Relaxed structures: ZrTiN

In ZrTiN, one N atom in 8 was replaced by C or P. All runs used one cell of 24 atoms, in which the atoms and the lattice relaxed.

ZrTiN (Pmmn), relaxed in PBEsol:
{"group": "Pmmn", "origin": 2, "cell": {"a": 3.158, "b": 4.1, "c": 6.523}, "sites": [["N", "2b", 0.25, 0.75, 0.6174], ["Ti", "2a", 0.25, 0.25, 0.5945], ["Zr", "2a", 0.25, 0.25, 0.142]]}

ZrTiN (Pmmn), relaxed in r2SCAN+SOC:
{"group": "Pmmn", "origin": 2, "cell": {"a": 3.189, "b": 4.108, "c": 6.623}, "sites": [["N", "2b", 0.25, 0.75, 0.6166], ["Ti", "2a", 0.25, 0.25, 0.5947], ["Zr", "2a", 0.25, 0.25, 0.1433]]}

ZrTiN (Pmmn), relaxed in HSE06:
{"group": "Pmmn", "origin": 2, "cell": {"a": 3.182, "b": 4.077, "c": 6.61}, "sites": [["N", "2b", 0.25, 0.75, 0.6173], ["Ti", "2a", 0.25, 0.25, 0.5926], ["Zr", "2a", 0.25, 0.25, 0.1453]]}

ZrTiN (Pmmn), relaxed in HISS:
{"group": "Pmmn", "origin": 2, "cell": {"a": 3.176, "b": 4.052, "c": 6.637}, "sites": [["N", "2b", 0.25, 0.75, 0.6161], ["Ti", "2a", 0.25, 0.25, 0.5921], ["Zr", "2a", 0.25, 0.25, 0.1457]]}

C substituting for N in ZrTiN (Pmmn), 1 in 8, relaxed in r2SCAN:
{"group": "Fmm2", "cell": {"a": 8.255, "b": 12.762, "c": 13.264}, "sites": [["C", "4a", 0, 0, 0.0613], ["N", "4a", 0, 0, 0.557], ["N", "8c", 0, 0.2494, 0.5578], ["N", "16e", 0.2498, 0.1252, 0.4417], ["Ti", "8b", 0.25, 0.25, 0.0467], ["Ti", "8c", 0, 0.1252, 0.452], ["Ti", "8c", 0, 0.1259, 0.9529], ["Ti", "8d", 0.2486, 0, 0.5472], ["Zr", "8b", 0.25, 0.25, 0.3212], ["Zr", "8c", 0, 0.1245, 0.6781], ["Zr", "8c", 0, 0.1273, 0.1791], ["Zr", "8d", 0.2452, 0, 0.8224]]}

C substituting for N in ZrTiN (Pmmn), 1 in 8, relaxed in PBEsol:
{"group": "Fmm2", "cell": {"a": 8.234, "b": 12.646, "c": 13.062}, "sites": [["C", "4a", 0, 0, 0.0611], ["N", "4a", 0, 0, 0.558], ["N", "8c", 0, 0.2496, 0.5584], ["N", "16e", 0.2498, 0.1251, 0.4413], ["Ti", "8b", 0.25, 0.25, 0.0467], ["Ti", "8c", 0, 0.1252, 0.4524], ["Ti", "8c", 0, 0.1261, 0.9524], ["Ti", "8d", 0.2486, 0, 0.5472], ["Zr", "8b", 0.25, 0.25, 0.3208], ["Zr", "8c", 0, 0.1246, 0.6787], ["Zr", "8c", 0, 0.1271, 0.1796], ["Zr", "8d", 0.2466, 0, 0.8218]]}

C substituting for N in ZrTiN (Pmmn), 1 in 8, relaxed in r2SCAN+SOC:
{"group": "Fmm2", "cell": {"a": 8.255, "b": 12.766, "c": 13.261}, "sites": [["C", "4a", 0, 0, 0.0614], ["N", "4a", 0, 0, 0.557], ["N", "8c", 0, 0.2494, 0.5578], ["N", "16e", 0.2498, 0.1252, 0.4417], ["Ti", "8b", 0.25, 0.25, 0.0467], ["Ti", "8c", 0, 0.1252, 0.452], ["Ti", "8c", 0, 0.1259, 0.9529], ["Ti", "8d", 0.2486, 0, 0.5472], ["Zr", "8b", 0.25, 0.25, 0.3212], ["Zr", "8c", 0, 0.1245, 0.678], ["Zr", "8c", 0, 0.1274, 0.1791], ["Zr", "8d", 0.245, 0, 0.8225]]}

C substituting for N in ZrTiN (Pmmn), 1 in 8, relaxed in HSE06:
{"group": "Fmm2", "cell": {"a": 8.195, "b": 12.73, "c": 13.245}, "sites": [["C", "4a", 0, 0, 0.0618], ["N", "4a", 0, 0, 0.5571], ["N", "8c", 0, 0.2493, 0.5579], ["N", "16e", 0.2498, 0.1251, 0.4415], ["Ti", "8b", 0.25, 0.25, 0.0455], ["Ti", "8c", 0, 0.1253, 0.4531], ["Ti", "8c", 0, 0.1259, 0.9539], ["Ti", "8d", 0.2485, 0, 0.5464], ["Zr", "8b", 0.25, 0.25, 0.322], ["Zr", "8c", 0, 0.1245, 0.6771], ["Zr", "8c", 0, 0.1277, 0.1779], ["Zr", "8d", 0.2436, 0, 0.8237]]}

C substituting for N in ZrTiN (Pmmn), 1 in 8, relaxed in HISS:
{"group": "Fmm2", "cell": {"a": 8.145, "b": 12.702, "c": 13.302}, "sites": [["C", "4a", 0, 0, 0.0619], ["N", "4a", 0, 0, 0.5562], ["N", "8c", 0, 0.2492, 0.5571], ["N", "16e", 0.2498, 0.1252, 0.442], ["Ti", "8b", 0.25, 0.25, 0.0455], ["Ti", "8c", 0, 0.1253, 0.4529], ["Ti", "8c", 0, 0.1258, 0.9543], ["Ti", "8d", 0.2485, 0, 0.5466], ["Zr", "8b", 0.25, 0.25, 0.322], ["Zr", "8c", 0, 0.1245, 0.6767], ["Zr", "8c", 0, 0.128, 0.1775], ["Zr", "8d", 0.2417, 0, 0.8243]]}

P substituting for N in ZrTiN (Pmmn), 1 in 8, relaxed in r2SCAN:
{"group": "Fmm2", "cell": {"a": 8.397, "b": 12.979, "c": 13.253}, "sites": [["N", "4a", 0, 0, 0.5545], ["N", "8c", 0, 0.2469, 0.5563], ["N", "16e", 0.2497, 0.1258, 0.9414], ["P", "4a", 0, 0, 0.0745], ["Ti", "8b", 0.25, 0.25, 0.0458], ["Ti", "8c", 0, 0.1267, 0.4496], ["Ti", "8c", 0, 0.1331, 0.9502], ["Ti", "8d", 0.2339, 0, 0.5416], ["Zr", "8b", 0.25, 0.25, 0.3215], ["Zr", "8c", 0, 0.1227, 0.6774], ["Zr", "8c", 0, 0.1445, 0.1888], ["Zr", "8d", 0.2454, 0, 0.8216]]}

P substituting for N in ZrTiN (Pmmn), 1 in 8, relaxed in PBEsol:
{"group": "Fmm2", "cell": {"a": 8.376, "b": 12.866, "c": 13.043}, "sites": [["N", "4a", 0, 0, 0.5552], ["N", "8c", 0, 0.2466, 0.5568], ["N", "16e", 0.2499, 0.1256, 0.9407], ["P", "4a", 0, 0, 0.075], ["Ti", "8b", 0.25, 0.25, 0.0462], ["Ti", "8c", 0, 0.1264, 0.45], ["Ti", "8c", 0, 0.1333, 0.9496], ["Ti", "8d", 0.2342, 0, 0.5415], ["Zr", "8b", 0.25, 0.25, 0.3212], ["Zr", "8c", 0, 0.1223, 0.6781], ["Zr", "8c", 0, 0.1453, 0.1898], ["Zr", "8d", 0.2475, 0, 0.8203]]}

P substituting for N in ZrTiN (Pmmn), 1 in 8, relaxed in r2SCAN+SOC:
{"group": "Fmm2", "cell": {"a": 8.398, "b": 12.985, "c": 13.249}, "sites": [["N", "4a", 0, 0, 0.5546], ["N", "8c", 0, 0.2469, 0.5563], ["N", "16e", 0.2497, 0.1258, 0.9414], ["P", "4a", 0, 0, 0.0745], ["Ti", "8b", 0.25, 0.25, 0.0458], ["Ti", "8c", 0, 0.1267, 0.4496], ["Ti", "8c", 0, 0.1332, 0.9502], ["Ti", "8d", 0.2339, 0, 0.5416], ["Zr", "8b", 0.25, 0.25, 0.3215], ["Zr", "8c", 0, 0.1227, 0.6773], ["Zr", "8c", 0, 0.1445, 0.1888], ["Zr", "8d", 0.2452, 0, 0.8216]]}

P substituting for N in ZrTiN (Pmmn), 1 in 8, relaxed in HSE06:
{"group": "Fmm2", "cell": {"a": 8.334, "b": 12.953, "c": 13.233}, "sites": [["N", "4a", 0, 0, 0.5549], ["N", "8c", 0, 0.2471, 0.5565], ["N", "16e", 0.2494, 0.126, 0.9412], ["P", "4a", 0, 0, 0.0741], ["Ti", "8b", 0.25, 0.25, 0.0445], ["Ti", "8c", 0, 0.1268, 0.4506], ["Ti", "8c", 0, 0.1332, 0.9513], ["Ti", "8d", 0.2336, 0, 0.5413], ["Zr", "8b", 0.25, 0.25, 0.3219], ["Zr", "8c", 0, 0.1233, 0.6761], ["Zr", "8c", 0, 0.1441, 0.1877], ["Zr", "8d", 0.2433, 0, 0.8232]]}

P substituting for N in ZrTiN (Pmmn), 1 in 8, relaxed in HISS:
{"group": "Fmm2", "cell": {"a": 8.284, "b": 12.922, "c": 13.288}, "sites": [["N", "4a", 0, 0, 0.5542], ["N", "8c", 0, 0.2471, 0.5562], ["N", "16e", 0.2493, 0.1262, 0.9416], ["P", "4a", 0, 0, 0.0729], ["Ti", "8b", 0.25, 0.25, 0.0443], ["Ti", "8c", 0, 0.127, 0.4507], ["Ti", "8c", 0, 0.1332, 0.9519], ["Ti", "8d", 0.2334, 0, 0.5414], ["Zr", "8b", 0.25, 0.25, 0.3221], ["Zr", "8c", 0, 0.1233, 0.6756], ["Zr", "8c", 0, 0.1433, 0.1871], ["Zr", "8d", 0.2415, 0, 0.824]]}
